Relaxed structures: In2PAs

In In2PAs, every As atom was replaced by N or Sb. Each began in the structure of In2PAs, and the atoms and the lattice relaxed within its symmetry.

In2PSb (P-4m2), held on the lattice of In2PAs, relaxed in PBE (VASP):
{"group": "P-4m2", "cell": {"a": 4.293, "c": 6.075}, "sites": [["In", "2g", 0, 0.5, 0.2766], ["P", "1d", 0, 0, 0.5], ["Sb", "1b", 0.5, 0.5, 0]]}
